Relaxed structures: Hg3Zn4S7

In Hg3Zn4S7, one S atom in 14 (site 2 of 4) was replaced by Cl or Te. All runs used one cell of 28 atoms, in which the atoms and the lattice relaxed.

Cl substituting for S (site 2 of 4) in Hg3Zn4S7 (I-4m2), 1 in 14, relaxed in r2SCAN:
28
Lattice="-3.9631 3.9379 0 -3.9631 -3.9379 0 1.9815 1.969 20.3456" pbc="T T T"
Hg -3.963 0.006 0.112
Hg -3.963 3.932 0.112
S -3.963 -1.969 1.721
S -3.963 1.969 1.726
Zn -1.984 -1.967 3.002
Zn -1.979 1.967 3.002
S -5.945 0 4.269
S -1.982 0 4.273
Hg -3.966 0 5.888
Hg -3.96 3.938 5.888
S -3.963 -1.969 7.513
S -3.963 1.969 7.513
Zn -1.982 -1.959 8.776
Zn -1.981 1.959 8.776
S -5.945 0 10.061
S -1.982 0 10.09
Zn -3.985 0 11.355
Zn -3.941 3.938 11.355
S -3.963 1.969 12.656
S 0 1.969 12.656
Hg -1.982 -1.695 14.252
Hg -1.982 1.695 14.252
S -1.982 0 16.191
Cl -1.982 3.938 16.288
Zn -3.871 0 17.577
Zn -0.092 0 17.577
S -3.963 1.969 18.805
S 0 1.969 18.806

Cl substituting for S (site 2 of 4) in Hg3Zn4S7 (I-4m2), 1 in 14, relaxed in PBEsol:
28
Lattice="-3.9428 3.915 0 -3.9428 -3.9151 0 1.9714 1.9575 20.1" pbc="T T T"
Hg -3.943 0.003 0.103
Hg -3.942 3.912 0.103
S -3.943 -1.958 1.696
S -3.943 1.958 1.697
Zn -1.973 -1.956 2.961
Zn -1.97 1.956 2.961
S -5.914 0 4.224
S -1.971 0 4.228
Hg -3.946 0 5.815
Hg -3.94 3.915 5.815
S -3.943 -1.958 7.42
S -3.943 1.958 7.42
Zn -1.971 -1.948 8.672
Zn -1.971 1.948 8.672
S -5.914 0 9.949
S -1.971 0 9.978
Zn -3.963 0 11.231
Zn -3.922 3.915 11.231
S -3.943 1.958 12.525
S 0 1.958 12.525
Hg -1.971 -1.69 14.088
Hg -1.971 1.69 14.088
S -1.971 0 15.983
Cl -1.971 3.915 16.05
Zn -3.86 0 17.354
Zn -0.082 0 17.354
S -3.943 1.958 18.577
S 0 1.958 18.578

Te substituting for S (site 2 of 4) in Hg3Zn4S7 (I-4m2), 1 in 14, relaxed in r2SCAN:
28
Lattice="-3.9875 3.964 0 -3.9875 -3.9641 0 1.9938 1.982 20.114" pbc="T T T"
Hg -3.988 0.049 0.11
Hg -3.987 3.915 0.11
S -3.988 -1.982 1.688
S -3.988 1.982 1.752
Zn -2.017 -1.98 2.974
Zn -1.97 1.98 2.974
S -5.981 0 4.236
S -1.994 0 4.24
Hg -3.991 0.007 5.833
Hg -3.984 3.957 5.833
S -3.988 -1.982 7.437
S -3.988 1.982 7.446
Zn -1.997 -1.972 8.695
Zn -1.991 1.972 8.695
S -5.981 0 9.959
S -1.994 0 9.992
Zn -4.01 0.001 11.245
Zn -3.966 3.963 11.245
S -3.988 1.982 12.511
S 0 1.982 12.51
Hg -1.994 -1.894 14.115
Hg -1.993 1.894 14.115
S -1.994 0 15.921
Te -1.994 3.964 15.903
Zn -3.818 0 17.348
Zn -0.169 0 17.348
S -3.988 1.982 18.623
S 0 1.982 18.624

Te substituting for S (site 2 of 4) in Hg3Zn4S7 (I-4m2), 1 in 14, relaxed in PBEsol:
28
Lattice="-3.963 3.9395 0 -3.9629 -3.9395 0 1.9815 1.9697 19.9182" pbc="T T T"
Hg -3.963 0.049 0.108
Hg -3.963 3.891 0.108
S -3.963 -1.97 1.664
S -3.963 1.97 1.731
Zn -2.006 -1.968 2.943
Zn -1.957 1.968 2.943
S -5.944 0 4.198
S -1.981 0 4.202
Hg -3.967 0.007 5.773
Hg -3.959 3.933 5.773
S -3.963 -1.97 7.357
S -3.963 1.97 7.365
Zn -1.985 -1.959 8.606
Zn -1.978 1.959 8.606
S -5.944 0 9.862
S -1.981 0 9.897
Zn -3.985 0.001 11.141
Zn -3.94 3.939 11.141
S -3.963 1.97 12.399
S 0 1.97 12.398
Hg -1.982 -1.879 13.979
Hg -1.981 1.879 13.979
S -1.981 0 15.754
Te -1.981 3.939 15.754
Zn -3.793 0 17.181
Zn -0.17 0 17.181
S -3.963 1.97 18.446
S 0 1.97 18.447
